Relaxed structures: PbCdSTe

The amount of As in PbCdSTe was varied, by putting it in place of one S atom in cells of 28 and 16 atoms. In each cell the atoms and the lattice relaxed.

As substituting for S in PbCdSTe (R3m), 14.3% As, relaxed in PBE:
{"group": "R3", "cell": {"a": 11.322, "c": 20.997}, "sites": [["As", "3a", 0, 0, 0.0886], ["Cd", "3a", 0, 0, 0.8107], ["Cd", "9b", 0.0471, 0.2388, 0.4778], ["Cd", "9b", 0.1378, 0.7144, 0.8105], ["Pb", "3a", 0, 0, 0.3294], ["Pb", "9b", 0.0473, 0.2362, 0.9963], ["Pb", "9b", 0.1445, 0.7166, 0.3281], ["S", "9b", 0.041, 0.2348, 0.7463], ["S", "9b", 0.1476, 0.7175, 0.0798], ["Te", "3a", 0, 0, 0.5649], ["Te", "9b", 0.0464, 0.2405, 0.2343], ["Te", "9b", 0.1411, 0.7122, 0.5625]]}

As substituting for S in PbCdSTe (R3m), 25% As, relaxed in PBE:
{"group": "R3m", "cell": {"a": 8.531, "c": 21.158}, "sites": [["As", "3a", 0, 0, 0.4857], ["Cd", "3a", 0, 0, 0.7641], ["Cd", "9b", 0.0094, 0.5047, 0.7608], ["Pb", "3a", 0, 0, 0.2461], ["Pb", "9b", 0.0116, 0.5058, 0.2415], ["S", "9b", 0.0043, 0.5022, 0.4913], ["Te", "3a", 0, 0, 0.0082], ["Te", "9b", 0.1678, 0.3356, 0.3384]]}
